Relaxed structures: K2LaYO4

In K2LaYO4, one K atom in 8 (site 2 of 2) was replaced by Rb or Sr. All runs used one cell of 32 atoms, in which the atoms and the lattice relaxed.

K2LaYO4 (P2/m), relaxed in SOGGA (VASP):
{"group": "P2/m", "cell": {"a": 6.17, "b": 3.553, "c": 6.494, "beta": 108.45}, "sites": [["K", "1a", 0, 0, 0], ["K", "1e", 0.5, 0.5, 0], ["La", "1f", 0, 0.5, 0.5], ["O", "2m", 0.2444, 0, 0.69], ["O", "2n", 0.282, 0.5, 0.312], ["Y", "1g", 0.5, 0, 0.5]]}

K2LaYO4 (P2/m), relaxed in r2SCAN+SOC (our DFT code):
{"group": "P2/m", "cell": {"a": 6.223, "b": 3.582, "c": 6.545, "beta": 108.47}, "sites": [["K", "1a", 0, 0, 0], ["K", "1e", 0.5, 0.5, 0], ["La", "1f", 0, 0.5, 0.5], ["O", "2m", 0.2452, 0, 0.6907], ["O", "2n", 0.2823, 0.5, 0.3115], ["Y", "1g", 0.5, 0, 0.5]]}

Rb substituting for K (site 2 of 2) in K2LaYO4 (P2/m), 1 in 8, relaxed in r2SCAN (our DFT code):
{"group": "C2/m", "cell": {"a": 12.458, "b": 14.348, "c": 7.506, "beta": 123.52}, "sites": [["K", "2b", 0, 0.5, 0], ["K", "4g", 0, 0.2495, 0], ["K", "8j", 0.2489, 0.3746, 0.9989], ["La", "2c", 0, 0, 0.5], ["La", "2d", 0, 0.5, 0.5], ["La", "4h", 0, 0.2505, 0.5], ["O", "4i", 0.2323, 0.5, 0.6812], ["O", "4i", 0.2353, 0, 0.6906], ["O", "8j", 0.0267, 0.375, 0.3074], ["O", "8j", 0.0294, 0.1261, 0.3158], ["O", "8j", 0.2358, 0.251, 0.6887], ["Rb", "2a", 0, 0, 0], ["Y", "8j", 0.2485, 0.3747, 0.4959]]}

Rb substituting for K (site 2 of 2) in K2LaYO4 (P2/m), 1 in 8, relaxed in PBEsol (our DFT code):
{"group": "C2/m", "cell": {"a": 12.376, "b": 14.257, "c": 7.45, "beta": 123.56}, "sites": [["K", "2b", 0, 0.5, 0], ["K", "4g", 0, 0.2496, 0], ["K", "8j", 0.2489, 0.3746, 0.9989], ["La", "2c", 0, 0, 0.5], ["La", "2d", 0, 0.5, 0.5], ["La", "4h", 0, 0.2505, 0.5], ["O", "4i", 0.2322, 0.5, 0.6814], ["O", "4i", 0.235, 0, 0.6904], ["O", "8j", 0.0266, 0.375, 0.3078], ["O", "8j", 0.0292, 0.1261, 0.3157], ["O", "8j", 0.2355, 0.2509, 0.6885], ["Rb", "2a", 0, 0, 0], ["Y", "8j", 0.2486, 0.3747, 0.4961]]}

Rb substituting for K (site 2 of 2) in K2LaYO4 (P2/m), 1 in 8, relaxed in SOGGA (VASP):
{"group": "C2/m", "cell": {"a": 12.352, "b": 14.228, "c": 7.444, "beta": 123.52}, "sites": [["K", "2b", 0, 0.5, 0], ["K", "4g", 0, 0.2496, 0], ["K", "8j", 0.249, 0.3746, 0.999], ["La", "2c", 0, 0, 0.5], ["La", "2d", 0, 0.5, 0.5], ["La", "4h", 0, 0.2506, 0.5], ["O", "4i", 0.2321, 0.5, 0.6812], ["O", "4i", 0.2348, 0, 0.6899], ["O", "8j", 0.0267, 0.3751, 0.3083], ["O", "8j", 0.0292, 0.126, 0.316], ["O", "8j", 0.2353, 0.2509, 0.6881], ["Rb", "2a", 0, 0, 0], ["Y", "8j", 0.2487, 0.3747, 0.4962]]}

Rb substituting for K (site 2 of 2) in K2LaYO4 (P2/m), 1 in 8, relaxed in r2SCAN+SOC (our DFT code):
{"group": "C2/m", "cell": {"a": 12.457, "b": 14.347, "c": 7.505, "beta": 123.52}, "sites": [["K", "2b", 0, 0.5, 0], ["K", "4g", 0, 0.2495, 0], ["K", "8j", 0.2489, 0.3746, 0.9989], ["La", "2c", 0, 0, 0.5], ["La", "2d", 0, 0.5, 0.5], ["La", "4h", 0, 0.2505, 0.5], ["O", "4i", 0.2322, 0.5, 0.6812], ["O", "4i", 0.2352, 0, 0.6905], ["O", "8j", 0.0267, 0.375, 0.3075], ["O", "8j", 0.0294, 0.1261, 0.3158], ["O", "8j", 0.2358, 0.251, 0.6887], ["Rb", "2a", 0, 0, 0], ["Y", "8j", 0.2485, 0.3747, 0.4959]]}

Rb substituting for K (site 2 of 2) in K2LaYO4 (P2/m), 1 in 8, relaxed in HSE06 (our DFT code):
{"group": "C2/m", "cell": {"a": 12.436, "b": 14.335, "c": 7.513, "beta": 123.4}, "sites": [["K", "2b", 0, 0.5, 0], ["K", "4g", 0, 0.2497, 0], ["K", "8j", 0.2488, 0.3746, 0.9989], ["La", "2c", 0, 0, 0.5], ["La", "2d", 0, 0.5, 0.5], ["La", "4h", 0, 0.2504, 0.5], ["O", "4i", 0.2318, 0.5, 0.6803], ["O", "4i", 0.2346, 0, 0.6891], ["O", "8j", 0.027, 0.375, 0.3095], ["O", "8j", 0.0296, 0.126, 0.3171], ["O", "8j", 0.2351, 0.2509, 0.6873], ["Rb", "2a", 0, 0, 0], ["Y", "8j", 0.2487, 0.3747, 0.4963]]}

Sr substituting for K (site 2 of 2) in K2LaYO4 (P2/m), 1 in 8, relaxed in r2SCAN (our DFT code):
{"group": "C2/m", "cell": {"a": 12.452, "b": 14.27, "c": 7.431, "beta": 124.42}, "sites": [["K", "2b", 0, 0.5, 0], ["K", "4g", 0, 0.2544, 0], ["K", "8j", 0.2465, 0.374, 0.0013], ["La", "2c", 0, 0, 0.5], ["La", "2d", 0, 0.5, 0.5], ["La", "4h", 0, 0.2476, 0.5], ["O", "4i", 0.2361, 0, 0.6843], ["O", "4i", 0.2462, 0.5, 0.7091], ["O", "8j", 0.0229, 0.1204, 0.2852], ["O", "8j", 0.027, 0.3746, 0.312], ["O", "8j", 0.2343, 0.2474, 0.6874], ["Sr", "2a", 0, 0, 0], ["Y", "8j", 0.2491, 0.1254, 0.4955]]}

Sr substituting for K (site 2 of 2) in K2LaYO4 (P2/m), 1 in 8, relaxed in PBEsol (our DFT code):
{"group": "C2/m", "cell": {"a": 12.361, "b": 14.171, "c": 7.378, "beta": 124.43}, "sites": [["K", "2b", 0, 0.5, 0], ["K", "4g", 0, 0.2541, 0], ["K", "8j", 0.2469, 0.3741, 0.0015], ["La", "2c", 0, 0, 0.5], ["La", "2d", 0, 0.5, 0.5], ["La", "4h", 0, 0.2475, 0.5], ["O", "4i", 0.2358, 0, 0.6842], ["O", "4i", 0.246, 0.5, 0.7092], ["O", "8j", 0.0227, 0.1203, 0.2852], ["O", "8j", 0.0267, 0.3745, 0.3122], ["O", "8j", 0.234, 0.2474, 0.6873], ["Sr", "2a", 0, 0, 0], ["Y", "8j", 0.2491, 0.1254, 0.4953]]}

Sr substituting for K (site 2 of 2) in K2LaYO4 (P2/m), 1 in 8, relaxed in SOGGA (VASP):
{"group": "C2/m", "cell": {"a": 12.339, "b": 14.145, "c": 7.37, "beta": 124.4}, "sites": [["K", "2b", 0, 0.5, 0], ["K", "4g", 0, 0.2542, 0], ["K", "8j", 0.247, 0.374, 0.0016], ["La", "2c", 0, 0, 0.5], ["La", "2d", 0, 0.5, 0.5], ["La", "4h", 0, 0.2474, 0.5], ["O", "4i", 0.2356, 0, 0.6837], ["O", "4i", 0.2456, 0.5, 0.7086], ["O", "8j", 0.0228, 0.1204, 0.2857], ["O", "8j", 0.0268, 0.3745, 0.3127], ["O", "8j", 0.2338, 0.2474, 0.687], ["Sr", "2a", 0, 0, 0], ["Y", "8j", 0.249, 0.1254, 0.4952]]}

Sr substituting for K (site 2 of 2) in K2LaYO4 (P2/m), 1 in 8, relaxed in r2SCAN+SOC (our DFT code):
{"group": "C2/m", "cell": {"a": 12.451, "b": 14.269, "c": 7.432, "beta": 124.44}, "sites": [["K", "2b", 0, 0.5, 0], ["K", "4g", 0, 0.2544, 0], ["K", "8j", 0.2466, 0.3739, 0.0014], ["La", "2c", 0, 0, 0.5], ["La", "2d", 0, 0.5, 0.5], ["La", "4h", 0, 0.2475, 0.5], ["O", "4i", 0.2361, 0, 0.6842], ["O", "4i", 0.2463, 0.5, 0.7091], ["O", "8j", 0.0229, 0.1204, 0.2851], ["O", "8j", 0.027, 0.3747, 0.3121], ["O", "8j", 0.2342, 0.2474, 0.6873], ["Sr", "2a", 0, 0, 0], ["Y", "8j", 0.2491, 0.1254, 0.4954]]}
